Relaxed structures: LiBC

One point defect at a time was put into LiBC: B vacancy; B-on-C antisite; O interstitial. The perfect cell has 54 atoms. Its lattice was held, and the atoms relaxed.

LiBC (P63/mmc), relaxed in PBE (VASP):
{"group": "P6_3/mmc", "cell": {"a": 2.749, "c": 7.023}, "sites": [["B", "2c", "1/3", "2/3", 0.25], ["C", "2d", "1/3", "2/3", 0.75], ["Li", "2a", 0, 0, 0]]}

A neutral B vacancy in LiBC (P63/mmc), 54-atom cell, spin-polarized, relaxed in PBE (VASP):
{"group": "R3m", "cell": {"a": 8.246, "c": 21.069}, "sites": [["B", "3a", 0, 0, 0.3054], ["B", "3a", 0, 0, 0.639], ["B", "9b", 0.2219, 0.4439, 0.1381], ["B", "9b", 0.222, 0.444, 0.8055], ["B", "9b", 0.2221, 0.111, 0.8063], ["B", "18c", 0.0024, 0.3348, 0.9722], ["C", "3a", 0, 0, 0.1385], ["C", "3a", 0, 0, 0.4712], ["C", "3a", 0, 0, 0.807], ["C", "9b", 0.2103, 0.4207, 0.639], ["C", "9b", 0.2199, 0.11, 0.6389], ["C", "9b", 0.2205, 0.1102, 0.3054], ["C", "18c", 0.0001, 0.3332, 0.8055], ["Li", "9b", 0.1068, 0.2135, 0.052], ["Li", "9b", 0.1069, 0.2138, 0.8925], ["Li", "9b", 0.1104, 0.2208, 0.5542], ["Li", "9b", 0.1106, 0.2211, 0.7238], ["Li", "9b", 0.1107, 0.2214, 0.2201], ["Li", "9b", 0.1108, 0.2217, 0.3906]]}

A neutral B-on-C antisite in LiBC (P63/mmc), 54-atom cell, spin-polarized, relaxed in PBE (VASP):
{"group": "R3m", "cell": {"a": 8.246, "c": 21.069}, "sites": [["B", "3a", 0, 0, 0.1388], ["B", "3a", 0, 0, 0.3057], ["B", "3a", 0, 0, 0.6391], ["B", "3a", 0, 0, 0.9719], ["B", "9b", 0.2174, 0.4347, 0.8055], ["B", "9b", 0.2214, 0.1107, 0.4723], ["B", "9b", 0.2216, 0.1108, 0.8055], ["B", "18c", 0.0003, 0.3334, 0.9722], ["C", "3a", 0, 0, 0.4724], ["C", "3a", 0, 0, 0.8054], ["C", "9b", 0.2222, 0.1111, 0.3058], ["C", "9b", 0.2222, 0.4444, 0.6384], ["C", "9b", 0.2222, 0.4444, 0.3058], ["C", "18c", 0.0003, 0.3359, 0.1389], ["Li", "9b", 0.1103, 0.2205, 0.221], ["Li", "9b", 0.1104, 0.2208, 0.0568], ["Li", "9b", 0.1106, 0.5553, 0.5566], ["Li", "9b", 0.1108, 0.5554, 0.3878], ["Li", "9b", 0.111, 0.5555, 0.2228], ["Li", "9b", 0.1111, 0.2222, 0.3883]]}

A neutral O interstitial in LiBC (P63/mmc), 54-atom cell, relaxed in PBE (VASP):
55
Lattice="-4.1229 7.141 0 -4.1229 -7.141 0 0 4.7607 7.023" pbc="T T T"
Li -4.158 -2.355 0.035
Li -1.384 -2.375 0.013
Li -2.788 0.018 0.035
Li -4.133 2.386 0.037
Li -2.758 4.767 0.037
O -7.371 1.082 0.637
B -4.15 -5.538 1.741
C -4.128 -3.94 1.818
B -5.495 -3.178 1.804
B -2.763 -3.17 1.778
C -5.497 -1.599 1.838
C -2.759 -1.581 1.76
B -4.127 -0.791 1.809
B -1.385 -0.783 1.778
C -4.113 0.799 1.838
C -1.401 0.784 1.818
B -2.744 1.588 1.804
C -5.498 3.173 1.779
C -2.754 3.177 1.791
B -4.121 3.966 1.77
C -4.122 5.556 1.779
B -6.859 -0.854 1.905
B -5.438 1.606 1.905
C -6.804 0.754 1.994
Li -4.141 -2.385 3.506
Li -2.753 0.018 3.506
Li -6.921 2.406 3.528
Li -1.401 2.396 3.54
Li -5.501 4.763 3.52
Li -4.17 7.171 3.528
Li -5.466 -0.018 3.606
Li -4.108 2.416 3.565
Li -2.772 4.73 3.565
C -4.159 -0.773 5.18
C -6.9 3.982 5.247
B -6.904 5.573 5.219
C -5.524 6.365 5.247
B -5.513 7.954 5.248
B -4.147 10.319 5.248
B -4.151 0.809 5.255
C -5.523 1.602 5.292
C -2.77 1.608 5.268
B -5.527 3.191 5.283
B -2.775 3.189 5.293
C -4.153 3.985 5.295
C -1.404 3.975 5.268
B -4.153 5.571 5.283
B -1.402 5.571 5.255
C -2.775 6.362 5.292
B -2.771 7.948 5.282
C -4.145 8.741 5.263
Li -2.694 0.208 6.884
Li -0.153 4.61 6.884
Li -5.601 4.82 6.993
Li -1.385 7.147 7.021
